Crystal record: CeCuOSe (P4/nmm)

This crystal was modelled from CeCuOTe (P4/nmm) by replacing Te by Se.

Method
Structure relaxed by PBEsol in a DFT program. Relaxed separately: the machine-learned potential MACE-MPA-0 and r2SCAN.

Computing times, on virtual CPUs of a shared Intel Xeon server
Method | k-points | One run
PBEsol | 10×10×4 | 99 s on 4 CPUs
r2SCAN | 10×10×4 | 96 s on 4 CPUs
HSE06 | 8×8×3 | 3.1 min on 16 CPUs
MACE-MPA-0 | n/a | under 1 s on 1 CPU
One run is the wall time to compute the 8-atom cell from scratch, at fixed geometry with those k-points, plus any analysis of its bands, orbitals and charges, which differs between methods.

Bulk CeCuOSe was computed with parallel spins. At its relaxed geometry under PBEsol, the lower of two antiparallel starts ends about 20 meV per magnetic atom higher, and no other order was tried.

Structure
The crystal is tetragonal (P4/nmm). Its primitive cell in POSCAR format:
CeCuOSe
1.0
3.9181 0 0
0 3.9181 0
0 0 8.6295
O Cu Se Ce
2 2 2 2
Direct
0 0 0.5
0.5 0.5 0.5
0 0 0
0.5 0.5 0
0.5 0 0.8241
0 0.5 0.1759
0.5 0 0.3563
0 0.5 0.6437

Stability
At 0 K, PBEsol finds no imaginary vibration at the zone centre.

Properties
Property | Method and value
Formation energy (eV/atom) | PBEsol gives −1.907, MACE-MPA-0 gives −1.986, r2SCAN gives −2.143
Spin moment per atom (μB) | PBEsol gives 0.25, r2SCAN gives 0.25
Volume per atom (Å³) | PBEsol gives 16.56, MACE-MPA-0 gives 17.54, r2SCAN gives 17.62
Bulk modulus (GPa) | PBEsol gives 85, MACE-MPA-0 gives 72

It has no band gap in PBEsol, and the states at the Fermi level are mainly Ce f.

Experiment
The measured lattice constant a is 4.0185 Å (quoted by Pöttgen et al., 2008), while PBEsol gives 3.918 Å. The measured lattice constant c is 8.7114 Å (quoted by Pöttgen et al., 2008), while PBEsol gives 8.630 Å. The measured volume per atom is 17.58 Å³ (quoted by Pöttgen et al., 2008), while PBEsol gives 16.56 Å³.